In3LaAs2 (P-3m1)

In3LaAs2 was built from Li3LaAs2 (P-3m1) by replacing Li by In.

VASP relaxed the cell in r2SCAN, with PBE PAW potentials (As, In_d, La), a 520 eV cutoff, Gaussian smearing of 0.1 eV. A copy was also relaxed with PBEsol (VASP), the machine-learned potential PET-MAD-S 1.6 and r2SCAN+D3(BJ) (GPAW).

Computing times, on virtual CPUs of a shared Intel Xeon server
Method | k-points | One run
r2SCAN (VASP) | 11×11×6 | not given
PBEsol (VASP) | 11×11×6 | not given
r2SCAN+D3(BJ) (GPAW) | 11×11×6 | 3.6 min on 8 CPUs
M06-SX (VASP) | 6×6×3 | not given
HSE06 (VASP) | 6×6×3 | not given
PET-MAD-S 1.6 | n/a | under 1 s on 1 CPU
One run is the wall time to compute the 6-atom cell from scratch, at fixed geometry with those k-points, plus any analysis of its bands, orbitals and charges, which differs between methods.

The cell's proportions changed by 26% as it relaxed. A machine-learned potential finds that this structure, once disturbed, distorts and gains at least 71 meV per atom. Optical values are for the mean permittivity over polarisations, from direct transitions, broadened by 0.1 eV or more, and lack excitons, local fields and phonons. They have a k-mesh of their own (18×18×10), which can leave them a few per cent off. Free electrons have Gaussian fillings of 0.2 eV here, and an assumed damping of 0.1 eV. In tests on known metals, the reflectance of orange or red light was typically 5 points off, but up to 30 in coloured ones such as copper and gold. In tests on known crystals, the index and extinction at 193 nm were typically 0.1 off, and at times 0.6.

Property | r2SCAN | PBEsol | PET-MAD-S 1.6 | r2SCAN+D3(BJ)
Formation energy (eV/atom) | −0.428 | −0.377 | −0.448 | −0.443
Volume per atom (Å³) | 24.99 | 24.02 | 24.69 | 24.35
Reflectance at 589 nm (%) | 66.8 | 64.9 | n/a | n/a
Refractive index at 589 nm | 1.98 | 2.20 | n/a | n/a
Extinction coefficient at 193 nm | 2.14 | 2.23 | n/a | n/a
Bulk modulus (GPa) | n/a | n/a | 60 | n/a

It has no band gap in r2SCAN. r2SCAN-L in the program VASP has no result, as it failed a test of convergence.

At 0 K, PET-MAD-S 1.6 finds it unstable, with imaginary vibration in a supercell of 48 atoms (down to 46i cm⁻¹).

data_In3LaAs2
_symmetry_space_group_name_H-M 'P-3m1'
_symmetry_Int_Tables_number 164
_cell_length_a 5.127
_cell_length_b 5.127
_cell_length_c 6.586
_cell_angle_alpha 90
_cell_angle_beta 90
_cell_angle_gamma 120
loop_
_atom_site_label
_atom_site_fract_x
_atom_site_fract_y
_atom_site_fract_z
In1 0 0 0
In2 0.3333 0.6667 0.2043
As1 0.6667 0.3333 0.232
La1 0 0 0.5